LaYTi2O6 (P4/mmm)

LaYTi2O6 was modelled from LaYAl2O6 (P4/mmm; itself made from LaAlO3 by substitution) by replacing Al by Ga, then replacing Ga by Ti.

How was it computed?
The geometry is from PBEsol (VASP, 520 eV cutoff) under symmetry constraints. Values from the machine-learned potential SevenNet-0 follow a separate relaxation.

Computing times, on virtual CPUs of a shared server
Method | k-points | One run
PBEsol (VASP) | 6×6×8 | 2.3 min on 2 CPUs
SevenNet-0 | n/a | under 1 s on 1 CPU
One run is the wall time to compute the 10-atom cell from scratch, at fixed geometry with those k-points, plus any analysis of its bands, orbitals and charges, which differs between methods.

A machine-learned potential finds that this structure, once disturbed, distorts and gains at least 149 meV per atom. The density of states is a broadened average over interpolated bands, and can be 20% or more from the value at the Fermi level itself.

Where are the atoms?
The crystal is tetragonal (P4/mmm). Its primitive cell in JSON:
{"lattice_angstrom": [[5.4841, 0.0, 0.0], [0.0, 5.4841, 0.0], [0.0, 0.0, 3.8665]], "species": ["O", "O", "O", "O", "O", "O", "Ti", "Ti", "Y", "La"], "fractional": [[0.7542, 0.2458, 0.0], [0.7542, 0.7542, 0.0], [0.0, 0.5, 0.5], [0.2458, 0.7542, 0.0], [0.2458, 0.2458, 0.0], [0.5, 0.0, 0.5], [0.0, 0.5, 0.0], [0.5, 0.0, 0.0], [0.0, 0.0, 0.5], [0.5, 0.5, 0.5]]}

What does the calculation predict?
Property | Method and value
Formation energy (eV/atom) | PBEsol gives −3.223, SevenNet-0 gives −3.109
Volume per atom (Å³) | PBEsol gives 11.63, SevenNet-0 gives 12.08
Density of states at E_F (states/eV per atom) | PBEsol gives 0.39

It has no band gap in PBEsol.

What is known of its stability?
At 0 K, SevenNet-0 finds it unstable, with imaginary vibration at the zone centre (down to 238i cm⁻¹).